Orthorhombic Ru3Al5 from first principles

This crystal was derived from Cu3Al5 (Pmm2; itself made from Al by substitution) by replacing Cu by Ru.

How was it computed?
We optimised the atoms and lattice with plane-wave PBEsol in our DFT code, keeping the symmetry. We then ran the hybrid HSE06 (our DFT code) on the result. For comparison we relaxed it with the machine-learned potential PET-MAD-S 1.6.

Computing times, on virtual CPUs of a shared AMD EPYC server
Method | k-points | One run
PBEsol (our DFT code) | 10×7×7 | 58 s on 1 CPU
MS-B86bl (VASP) | 10×7×7 | not given
HSE06 (our DFT code) | 8×6×6 | 2.1 min on 4 CPUs
PET-MAD-S 1.6 | n/a | under 1 s on 1 CPU
One run is the wall time to compute the 8-atom cell from scratch, at fixed geometry with those k-points, plus any analysis of its bands, orbitals and charges, which differs between methods.

The cell's proportions changed by 69% as it relaxed. HSE06 tends to make a metal's bands too wide and its moments too large, so a GGA is often nearer to measurement. The density of states is a broadened average over interpolated bands, and can be 20% or more from the value at the Fermi level itself.

Where are the atoms?
The crystal is orthorhombic (Pmm2). Its primitive cell in POSCAR format:
Ru3Al5
1.0
2.955 0 0
0 7.1766 0
0 0 5.3212
Al Ru
5 3
Direct
0.5 0.2291 0.2417
0 0.5 0.4927
0 0.5 0.9844
0.5 0.7709 0.2417
0 0 0.5464
0 0 0.0168
0.5 0.7294 0.7381
0.5 0.2706 0.7381

What does the calculation predict?
Property | Method and value
Formation energy (eV/atom) | PBEsol gives −0.372, PET-MAD-S 1.6 gives −0.442
Volume per atom (Å³) | PBEsol gives 14.11, PET-MAD-S 1.6 gives 14.22
Bulk modulus (GPa) | PBEsol gives 165, PET-MAD-S 1.6 gives 143
Density of states at E_F (states/eV per atom) | PBEsol gives 0.84, HSE06 gives 0.49
Shear modulus (GPa) | PBEsol gives 71, PET-MAD-S 1.6 gives 65
Debye temperature from elasticity (K) | PBEsol gives 456, PET-MAD-S 1.6 gives 438
Highest phonon at Γ (cm⁻¹) | PBEsol gives 431, PET-MAD-S 1.6 gives 416

It has no band gap in PBEsol, and the states at the Fermi level are mainly Ru d. It has none in HSE06 either. r2SCAN in our DFT code has no result, as it relaxes the crystal to another structure.

What is known of its stability?
At 0 K, PBEsol finds an imaginary vibration in a supercell of 128 atoms, which may only come from too few k-points.